Relaxed structures: TaNbAu8Ag2

A uniaxial stress strained TaNbAu8Ag2 along [001]. Positive strain is tensile. The atoms and the rest of the lattice relaxed, so that the only stress is the imposed one.

TaNbAu8Ag2 (P4/mmm), relaxed in r2SCAN (VASP):
{"group": "P4/mmm", "cell": {"a": 2.916, "c": 24.644}, "sites": [["Ag", "2h", 0.5, 0.5, 0.2498], ["Au", "2g", 0, 0, 0.167], ["Au", "2g", 0, 0, 0.3325], ["Au", "2h", 0.5, 0.5, 0.0806], ["Au", "2h", 0.5, 0.5, 0.4187], ["Nb", "1b", 0, 0, 0.5], ["Ta", "1a", 0, 0, 0]]}

TaNbAu8Ag2 (P4/mmm), -1.5% uniaxial strain along [001], relaxed in r2SCAN (VASP):
{"group": "P4/mmm", "cell": {"a": 2.936, "c": 24.283}, "sites": [["Ag", "2h", 0.5, 0.5, 0.2497], ["Au", "2g", 0, 0, 0.1671], ["Au", "2g", 0, 0, 0.3323], ["Au", "2h", 0.5, 0.5, 0.0809], ["Au", "2h", 0.5, 0.5, 0.4184], ["Nb", "1b", 0, 0, 0.5], ["Ta", "1a", 0, 0, 0]]}

TaNbAu8Ag2 (P4/mmm), -1.5% uniaxial strain along [001], relaxed in PBEsol (VASP):
{"group": "P4/mmm", "cell": {"a": 2.911, "c": 23.912}, "sites": [["Ag", "2h", 0.5, 0.5, 0.2499], ["Au", "2g", 0, 0, 0.1674], ["Au", "2g", 0, 0, 0.3323], ["Au", "2h", 0.5, 0.5, 0.0814], ["Au", "2h", 0.5, 0.5, 0.4181], ["Nb", "1b", 0, 0, 0.5], ["Ta", "1a", 0, 0, 0]]}

TaNbAu8Ag2 (P4/mmm), -0.75% uniaxial strain along [001], relaxed in r2SCAN (VASP):
{"group": "P4/mmm", "cell": {"a": 2.926, "c": 24.467}, "sites": [["Ag", "2h", 0.5, 0.5, 0.2497], ["Au", "2g", 0, 0, 0.1671], ["Au", "2g", 0, 0, 0.3324], ["Au", "2h", 0.5, 0.5, 0.0807], ["Au", "2h", 0.5, 0.5, 0.4186], ["Nb", "1b", 0, 0, 0.5], ["Ta", "1a", 0, 0, 0]]}

TaNbAu8Ag2 (P4/mmm), -0.75% uniaxial strain along [001], relaxed in PBEsol (VASP):
{"group": "P4/mmm", "cell": {"a": 2.901, "c": 24.094}, "sites": [["Ag", "2h", 0.5, 0.5, 0.2499], ["Au", "2g", 0, 0, 0.1673], ["Au", "2g", 0, 0, 0.3323], ["Au", "2h", 0.5, 0.5, 0.0813], ["Au", "2h", 0.5, 0.5, 0.4182], ["Nb", "1b", 0, 0, 0.5], ["Ta", "1a", 0, 0, 0]]}

TaNbAu8Ag2 (P4/mmm), +0.75% uniaxial strain along [001], relaxed in r2SCAN (VASP):
{"group": "P4/mmm", "cell": {"a": 2.906, "c": 24.837}, "sites": [["Ag", "2h", 0.5, 0.5, 0.2498], ["Au", "2g", 0, 0, 0.1669], ["Au", "2g", 0, 0, 0.3326], ["Au", "2h", 0.5, 0.5, 0.0804], ["Au", "2h", 0.5, 0.5, 0.4189], ["Nb", "1b", 0, 0, 0.5], ["Ta", "1a", 0, 0, 0]]}

TaNbAu8Ag2 (P4/mmm), +0.75% uniaxial strain along [001], relaxed in PBEsol (VASP):
{"group": "P4/mmm", "cell": {"a": 2.881, "c": 24.458}, "sites": [["Ag", "2h", 0.5, 0.5, 0.2499], ["Au", "2g", 0, 0, 0.1672], ["Au", "2g", 0, 0, 0.3325], ["Au", "2h", 0.5, 0.5, 0.081], ["Au", "2h", 0.5, 0.5, 0.4185], ["Nb", "1b", 0, 0, 0.5], ["Ta", "1a", 0, 0, 0]]}

TaNbAu8Ag2 (P4/mmm), +1.5% uniaxial strain along [001], relaxed in r2SCAN (VASP):
{"group": "P4/mmm", "cell": {"a": 2.897, "c": 25.022}, "sites": [["Ag", "2h", 0.5, 0.5, 0.2498], ["Au", "2g", 0, 0, 0.1668], ["Au", "2g", 0, 0, 0.3327], ["Au", "2h", 0.5, 0.5, 0.0802], ["Au", "2h", 0.5, 0.5, 0.4191], ["Nb", "1b", 0, 0, 0.5], ["Ta", "1a", 0, 0, 0]]}

TaNbAu8Ag2 (P4/mmm), +1.5% uniaxial strain along [001], relaxed in PBEsol (VASP):
{"group": "P4/mmm", "cell": {"a": 2.872, "c": 24.64}, "sites": [["Ag", "2h", 0.5, 0.5, 0.2499], ["Au", "2g", 0, 0, 0.1671], ["Au", "2g", 0, 0, 0.3326], ["Au", "2h", 0.5, 0.5, 0.0808], ["Au", "2h", 0.5, 0.5, 0.4187], ["Nb", "1b", 0, 0, 0.5], ["Ta", "1a", 0, 0, 0]]}

TaNbAu8Ag2 (P4/mmm), +1.5% uniaxial strain along [001], other dimensions held, relaxed in r2SCAN (VASP):
{"group": "P4/mmm", "cell": {"a": 2.916, "c": 25.022}, "sites": [["Ag", "2h", 0.5, 0.5, 0.2498], ["Au", "2g", 0, 0, 0.1667], ["Au", "2g", 0, 0, 0.3328], ["Au", "2h", 0.5, 0.5, 0.08], ["Au", "2h", 0.5, 0.5, 0.4193], ["Nb", "1b", 0, 0, 0.5], ["Ta", "1a", 0, 0, 0]]}

TaNbAu8Ag2 (P4/mmm), +1.5% uniaxial strain along [001], other dimensions held, relaxed in PBEsol (VASP):
{"group": "P4/mmm", "cell": {"a": 2.891, "c": 24.64}, "sites": [["Ag", "2h", 0.5, 0.5, 0.2499], ["Au", "2g", 0, 0, 0.167], ["Au", "2g", 0, 0, 0.3327], ["Au", "2h", 0.5, 0.5, 0.0806], ["Au", "2h", 0.5, 0.5, 0.4188], ["Nb", "1b", 0, 0, 0.5], ["Ta", "1a", 0, 0, 0]]}
